Relaxed structures: Sr2Cu2SSeF2

In Sr2Cu2SSeF2, a fraction x of the S atoms was replaced by O. Every composition used one cell of 16 atoms with 2 of these sites, and the atoms and the lattice relaxed.

Sr2Cu2SSeF2 (P4mm), relaxed in HSE06 (VASP):
{"group": "P4mm", "cell": {"a": 4.016, "c": 8.813}, "sites": [["Cu", "2c", 0, 0.5, 0.6823], ["F", "2c", 0, 0.5, 0.1664], ["S", "1b", 0.5, 0.5, 0.8352], ["Se", "1a", 0, 0, 0.5052], ["Sr", "1a", 0, 0, 0.0029], ["Sr", "1b", 0.5, 0.5, 0.3313]]}

Sr2Cu2SSeF2 (P4mm), relaxed in PBEsol (GPAW):
{"group": "P4mm", "cell": {"a": 3.955, "c": 8.647}, "sites": [["Cu", "2c", 0, 0.5, 0.6831], ["F", "2c", 0, 0.5, 0.1664], ["S", "1b", 0.5, 0.5, 0.8349], ["Se", "1a", 0, 0, 0.5045], ["Sr", "1a", 0, 0, 0.0004], ["Sr", "1b", 0.5, 0.5, 0.3333]]}

Sr4Cu4SOSe2F4 (I4mm), unstable to distortion according to a learned potential, relaxed in PBEsol (GPAW):
{"group": "I4mm", "cell": {"a": 5.52, "c": 17.091}, "sites": [["Cu", "8c", 0.2371, 0.2371, 0.3449], ["F", "8c", 0.2483, 0.2483, 0.5813], ["O", "2a", 0, 0, 0.4146], ["S", "2a", 0, 0, 0.9162], ["Se", "4b", 0, 0.5, 0.2549], ["Sr", "2a", 0, 0, 0.1655], ["Sr", "2a", 0, 0, 0.6685], ["Sr", "4b", 0, 0.5, 0.4964]]}

Sr4Cu4SOSe2F4 (I4mm), unstable to distortion according to a learned potential, relaxed in r2SCAN (VASP):
{"group": "I4mm", "cell": {"a": 5.575, "c": 17.317}, "sites": [["Cu", "8c", 0.2347, 0.2347, 0.3454], ["F", "8c", 0.2482, 0.2482, 0.581], ["O", "2a", 0, 0, 0.4137], ["S", "2a", 0, 0, 0.9154], ["Se", "4b", 0, 0.5, 0.2556], ["Sr", "2a", 0, 0, 0.1647], ["Sr", "2a", 0, 0, 0.6679], ["Sr", "4b", 0, 0.5, 0.4968]]}

Sr2Cu2OSeF2 (P4mm), relaxed in HSE06 (VASP):
{"group": "P4mm", "cell": {"a": 3.871, "c": 8.63}, "sites": [["Cu", "2c", 0, 0.5, 0.695], ["F", "2c", 0, 0.5, 0.1582], ["O", "1a", 0, 0, 0.8353], ["Se", "1b", 0.5, 0.5, 0.5166], ["Sr", "1a", 0, 0, 0.3301], ["Sr", "1b", 0.5, 0.5, 0.9835]]}

Sr2Cu2OSeF2 (P4mm), relaxed in PBEsol (GPAW):
{"group": "P4mm", "cell": {"a": 3.815, "c": 8.515}, "sites": [["Cu", "2c", 0, 0.5, 0.6931], ["F", "2c", 0, 0.5, 0.1587], ["O", "1a", 0, 0, 0.8393], ["Se", "1b", 0.5, 0.5, 0.5161], ["Sr", "1a", 0, 0, 0.3314], ["Sr", "1b", 0.5, 0.5, 0.9816]]}

Sr2Cu2OSeF2 (P4mm), relaxed in r2SCAN (VASP):
{"group": "P4mm", "cell": {"a": 3.849, "c": 8.618}, "sites": [["Cu", "2c", 0, 0.5, 0.6939], ["F", "2c", 0, 0.5, 0.1583], ["O", "1a", 0, 0, 0.8373], ["Se", "1b", 0.5, 0.5, 0.518], ["Sr", "1a", 0, 0, 0.3303], ["Sr", "1b", 0.5, 0.5, 0.982]]}
